Relaxed structures: GeSiO4

A uniaxial stress strained GeSiO4 along [001]. Positive strain is tensile. The atoms and the rest of the lattice relaxed, so that the only stress is the imposed one.

GeSiO4 (P-421m), relaxed in LAK (VASP):
{"group": "P-42_1m", "cell": {"a": 4.309, "c": 5.573}, "sites": [["Ge", "2c", 0, 0.5, 0.8713], ["O", "4e", 0.189, 0.689, 0.137], ["O", "4e", 0.1975, 0.6975, 0.6135], ["Si", "2c", 0, 0.5, 0.3797]]}

GeSiO4 (P-421m), +0.5% uniaxial strain along [001], relaxed in PBEsol (VASP):
{"group": "P-42_1m", "cell": {"a": 4.298, "c": 5.609}, "sites": [["Ge", "2c", 0, 0.5, 0.8709], ["O", "4e", 0.1895, 0.6895, 0.1366], ["O", "4e", 0.1984, 0.6984, 0.6135], ["Si", "2c", 0, 0.5, 0.3795]]}

GeSiO4 (P-421m), +0.5% uniaxial strain along [001], relaxed in LAK (VASP):
{"group": "P-42_1m", "cell": {"a": 4.303, "c": 5.599}, "sites": [["Ge", "2c", 0, 0.5, 0.8711], ["O", "4e", 0.1891, 0.6891, 0.1369], ["O", "4e", 0.1977, 0.6977, 0.6135], ["Si", "2c", 0, 0.5, 0.3797]]}

GeSiO4 (P-421m), +1% uniaxial strain along [001], relaxed in PBEsol (VASP):
{"group": "P-42_1m", "cell": {"a": 4.291, "c": 5.637}, "sites": [["Ge", "2c", 0, 0.5, 0.8708], ["O", "4e", 0.1895, 0.6895, 0.1366], ["O", "4e", 0.1985, 0.6985, 0.6135], ["Si", "2c", 0, 0.5, 0.3795]]}

GeSiO4 (P-421m), +1% uniaxial strain along [001], relaxed in LAK (VASP):
{"group": "P-42_1m", "cell": {"a": 4.297, "c": 5.626}, "sites": [["Ge", "2c", 0, 0.5, 0.8707], ["O", "4e", 0.1892, 0.6892, 0.1368], ["O", "4e", 0.1979, 0.6979, 0.6134], ["Si", "2c", 0, 0.5, 0.3796]]}

GeSiO4 (P-421m), +1.5% uniaxial strain along [001], relaxed in PBEsol (VASP):
{"group": "P-42_1m", "cell": {"a": 4.284, "c": 5.665}, "sites": [["Ge", "2c", 0, 0.5, 0.8708], ["O", "4e", 0.1896, 0.6896, 0.1366], ["O", "4e", 0.1987, 0.6987, 0.6135], ["Si", "2c", 0, 0.5, 0.3796]]}

GeSiO4 (P-421m), +1.5% uniaxial strain along [001], relaxed in LAK (VASP):
{"group": "P-42_1m", "cell": {"a": 4.29, "c": 5.654}, "sites": [["Ge", "2c", 0, 0.5, 0.8703], ["O", "4e", 0.1892, 0.6892, 0.1367], ["O", "4e", 0.1981, 0.6981, 0.6133], ["Si", "2c", 0, 0.5, 0.3795]]}

GeSiO4 (P-421m), +1.5% uniaxial strain along [001], other dimensions held, relaxed in PBEsol (VASP):
{"group": "P-42_1m", "cell": {"a": 4.305, "c": 5.665}, "sites": [["Ge", "2c", 0, 0.5, 0.8708], ["O", "4e", 0.1893, 0.6893, 0.1367], ["O", "4e", 0.1982, 0.6982, 0.6135], ["Si", "2c", 0, 0.5, 0.3796]]}

GeSiO4 (P-421m), +1.5% uniaxial strain along [001], other dimensions held, relaxed in LAK (VASP):
{"group": "P-42_1m", "cell": {"a": 4.31, "c": 5.654}, "sites": [["Ge", "2c", 0, 0.5, 0.8702], ["O", "4e", 0.1889, 0.6889, 0.1368], ["O", "4e", 0.1976, 0.6976, 0.6133], ["Si", "2c", 0, 0.5, 0.3794]]}
